Crystal record: Nb2Mn3Mo (R-3m)

This crystal was modelled from NbCr2 (Fd-3m) by replacing 25% of the Cr by Mo in an ordered pattern, then replacing Cr by Mn.

We optimised the atoms and lattice with plane-wave r2SCAN in our DFT code, keeping the symmetry. For comparison we relaxed it with PBEsol (our DFT code) and the machine-learned potential SevenNet-0.

Computing times, on virtual CPUs of a shared AMD EPYC server
Method | k-points | One run
r2SCAN (our DFT code) | 9×9×9 | 74 s on 1 CPU
PBEsol (our DFT code) | 9×9×9 | 46 s on 1 CPU
r2SCAN+rVV10 (our DFT code) | 9×9×9 | 46 s on 1 CPU
SevenNet-0 | n/a | under 1 s on 1 CPU
One run is the wall time to compute the 6-atom cell from scratch, at fixed geometry with those k-points, plus any analysis of its bands, orbitals and charges, which differs between methods.

r2SCAN tends to overstate a metal's moments. The formation energy's elemental references include antiferromagnetic fcc Mn. The density of states is a broadened average over interpolated bands, and can be 20% or more from the value at the Fermi level itself. Bulk Nb2Mn3Mo was computed with parallel spins. At its relaxed geometry under PBEsol, one antiparallel start ends within 15 meV per magnetic atom, so the true order is left open. That test may not hold for r2SCAN, which finds much larger moments.

The crystal is trigonal (R-3m). Its primitive cell in POSCAR format:
Nb2Mn3Mo
1.0
-0.0736 3.4963 3.4963
3.4963 -0.0736 3.4963
3.4963 3.4963 -0.0736
Mo Mn Nb
1 3 2
Direct
0.125 0.125 0.125
0.625 0.125 0.125
0.125 0.125 0.625
0.125 0.625 0.125
0.7496 0.7496 0.7496
0.5004 0.5004 0.5004

At 0 K, PBEsol finds no imaginary vibration at the zone centre.

Property | Method and value
Formation energy (eV/atom) | PBEsol gives −0.090, SevenNet-0 gives −0.146
Spin moment per atom (μB) | PBEsol gives 0.50
Volume per atom (Å³) | PBEsol gives 13.86, SevenNet-0 gives 14.46
Bulk modulus (GPa) | PBEsol gives 222, SevenNet-0 gives 196
Density of states at E_F (states/eV per atom) | PBEsol gives 1.23
Shear modulus (GPa) | PBEsol gives 75, SevenNet-0 gives 41

OFR2 in the program VASP has no result, as it failed a test of convergence. The hybrid HSE06 in our DFT code has no result, as its electronic state failed the program's own checks.